Computed properties of Ba2La2Si3Ge (Cm)

Ba2La2Si3Ge was built from BaLaSi2 (Cmcm) by replacing 25% of the Si by Ge in an ordered pattern.

How was it computed?
r2SCAN: meta-GGA DFT (our DFT code), gave the structure
HSE06: hybrid DFT (our DFT code), relaxed for itself
PBEsol: plane-wave DFT (our DFT code), relaxed for itself

Computing times, on virtual CPUs of a shared AMD EPYC server
Method | k-points | One run
r2SCAN (our DFT code) | 8×8×5 | 3 min on 1 CPU
r2SCAN (VASP) | 8×8×5 | not given
PBEsol (our DFT code) | 8×8×5 | 1.9 min on 1 CPU
MS-B86bl (VASP) | 8×8×5 | not given
HSE06 (our DFT code) | 7×7×4 | 1.8 min on 6 CPUs
One run is the wall time to compute the 8-atom cell from scratch, at fixed geometry with those k-points, plus any analysis of its bands, orbitals and charges, which differs between methods.

HSE06 tends to make a metal's bands too wide and its moments too large, so a GGA is often nearer to measurement. The density of states is a broadened average over interpolated bands, and can be 20% or more from the value at the Fermi level itself.

Where are the atoms?
data_Ba2La2Si3Ge
_symmetry_space_group_name_H-M 'Cm'
_symmetry_Int_Tables_number 8
_cell_length_a 14.893
_cell_length_b 4.672
_cell_length_c 6.781
_cell_angle_alpha 90
_cell_angle_beta 90.26
_cell_angle_gamma 90
loop_
_atom_site_label
_atom_site_fract_x
_atom_site_fract_y
_atom_site_fract_z
Ge1 0.5804 0 0.9352
Si1 0.421 0 0.0707
Si2 0.4226 0 0.4325
Si3 0.5765 0 0.5633
Ba1 0.7771 0 0.2496
Ba2 0.2236 0 0.7464
La1 0.0459 0 0.2515
La2 0.9529 0 0.7508

What does the calculation predict?
Method | Formation energy (eV/atom) | Volume per atom (Å³) | Density of states within 0.4 eV of E_F (states/eV per atom)
r2SCAN | −0.701 | 29.49 | 0.65
HSE06 | −0.686 | 29.28 | 0.55
PBEsol | −0.673 | 28.11 | 0.67

It has no band gap in r2SCAN. It has none in HSE06 either. r2SCAN-L in the program VASP has no result, as it failed a test of convergence.

What is known of its stability?
At 0 K, the machine-learned potential MACE-MPA-0 finds no imaginary vibration in a supercell of 64 atoms. Its r2SCAN energy of mixing from BaLaSi2 and BaLaGe2 in the Cmcm structure is +4 meV/atom.